Computed properties of Zr2Ni3Ir (R-3m)

This crystal was derived from ZrCo2 (Fd-3m) by replacing Co by Ni, then replacing 25% of the Ni by Ir in an ordered pattern.

Method
The geometry is from r2SCAN (VASP, 450 eV cutoff) under symmetry constraints. Single-point runs followed with the hybrid HSE06 (VASP). Values from PBEsol (VASP) and the machine-learned potential PET-OMat-S follow a separate relaxation.

Computing times, on virtual CPUs of a shared Intel Xeon server
Method | k-points | One run
r2SCAN (VASP) | 9×9×9 | not given
r2SCAN (GPAW) | 9×9×9 | 4 min on 8 CPUs
PBEsol (VASP) | 9×9×9 | not given
r2SCAN+rVV10 (VASP) | 9×9×9 | not given
mBEEF (VASP) | 9×9×9 | not given
HSE06 (VASP) | 8×8×8 | not given
PET-OMat-S | n/a | under 1 s on 1 CPU
One run is the wall time to compute the 6-atom cell from scratch, at fixed geometry with those k-points, plus any analysis of its bands, orbitals and charges, which differs between methods. HSE06 (VASP) takes its exact exchange from every second k-point along each axis.

The properties listed below are for a state with no moment on Ni. HSE06 tends to make a metal's bands too wide and its moments too large, so a GGA is often nearer to measurement. The density of states is a broadened average over interpolated bands, and can be 20% or more from the value at the Fermi level itself.

Structure
Trigonal, R-3m (No. 166, hexagonal axes), with a = 4.891 Å, c = 12.617 Å
Ir 3a (0, 0, 0)
Ni 9d (0, 1/2, 1/2)
Zr 6c (0, 0, 0.3778)

Stability
At 0 K, PET-OMat-S finds no imaginary vibration in a supercell of 48 atoms.

Properties
Property | r2SCAN | HSE06 | PBEsol | PET-OMat-S
Formation energy (eV/atom) | −0.571 | n/a | −0.577 | −0.574
Volume per atom (Å³) | 14.52 | n/a | 14.25 | 14.73
Bulk modulus (GPa) | n/a | n/a | n/a | 186
Density of states within 0.4 eV of E_F (states/eV per atom) | 0.90 | 0.59 | 0.98 | n/a

It has no band gap in r2SCAN, and the states at the Fermi level are mainly Ni d and Zr d. It has none in HSE06 either.